Computed properties of PtAu3Bi2Sn2 (P3m1)

PtAu3Bi2Sn2 was derived from Pd2BiSb (P-6m2; itself made from BiPd by substitution) by replacing Sb by Sn, then replacing Pd by Pt, then replacing 75% of the Pt by Au in an ordered pattern. Its cell repeats the parent's along one axis only, so it is a superlattice, whose gap and energy can be far from those of a well-mixed alloy.

Structure relaxed by PBE in a DFT program. Relaxed separately: the machine-learned potential PET-MAD-S 1.6.

Computing times, on virtual CPUs of a shared Intel Xeon (Granite Rapids) server
Method | k-points | One run
PBE | 10×10×3 | 2.5 min on 1 CPU
PET-MAD-S 1.6 | n/a | under 1 s on 1 CPU
One run is the wall time to compute the 8-atom cell from scratch, at fixed geometry with those k-points, plus any analysis of its bands, orbitals and charges, which differs between methods.

The density of states is a broadened average over interpolated bands, and can be 20% or more from the value at the Fermi level itself.

{"space_group": "P3m1 (No. 156)", "abc_angstrom": [4.467, 4.467, 11.369], "angles": [90, 90, 120], "sites": [["Au", "1a", 0, 0, 0.1202], ["Au", "1a", 0, 0, 0.6254], ["Au", "1a", 0, 0, 0.3785], ["Pt", "1a", 0, 0, 0.8784], ["Sn", "1b", 0.3333, 0.6667, 0.9832], ["Sn", "1b", 0.3333, 0.6667, 0.5003], ["Bi", "1c", 0.6667, 0.3333, 0.2505], ["Bi", "1c", 0.6667, 0.3333, 0.7635]]}

At 0 K, PET-MAD-S 1.6 finds no imaginary vibration in a supercell of 32 atoms.

Formation energy (eV/atom): PBE gives −0.184, PET-MAD-S 1.6 gives −0.146
Volume per atom (Å³): PBE gives 24.56, PET-MAD-S 1.6 gives 23.77
Bulk modulus (GPa): PET-MAD-S 1.6 gives 82
Density of states within 0.4 eV of E_F (states/eV per atom): PBE gives 0.42

It has no band gap in PBE.